Relaxed structures: SiGe

The amount of C in SiGe was varied, by putting it in place of one Ge atom in cells of 54, 32 and 16 atoms. In each cell the atoms and the lattice relaxed.

C substituting for Ge in SiGe (F-43m), 3.7% C, relaxed in PBEsol (GPAW):
{"group": "F-43m", "cell": {"a": 16.536}, "sites": [["C", "4a", 0, 0, 0], ["Ge", "16e", 0.1667, 0.1667, 0.3333], ["Ge", "16e", 0.1667, 0.1667, 0.6667], ["Ge", "24f", 0, 0, 0.333], ["Ge", "48h", 0, 0.1634, 0.1634], ["Si", "4d", 0.25, 0.25, 0.75], ["Si", "16e", 0.071, 0.071, 0.071], ["Si", "16e", 0.0833, 0.0833, 0.4167], ["Si", "24g", 0.0833, 0.25, 0.25], ["Si", "48h", 0.0835, 0.0835, 0.7502]]}

C substituting for Ge in SiGe (F-43m), 6.25% C, relaxed in PBEsol (GPAW):
{"group": "I-43m", "cell": {"a": 10.952}, "sites": [["C", "2a", 0, 0, 0], ["Ge", "6b", 0, 0, 0.5], ["Ge", "24g", 0.0004, 0.2433, 0.7567], ["Si", "8c", 0.1051, 0.1051, 0.1051], ["Si", "24g", 0.1249, 0.3716, 0.3716]]}

C substituting for Ge in SiGe (F-43m), 12.5% C, relaxed in PBEsol (GPAW):
{"group": "F-43m", "cell": {"a": 10.822}, "sites": [["C", "4a", 0, 0, 0], ["Ge", "4b", 0, 0, 0.5], ["Ge", "24g", 0.0014, 0.25, 0.25], ["Si", "16e", 0.1106, 0.1106, 0.1106], ["Si", "16e", 0.1257, 0.1257, 0.6257]]}
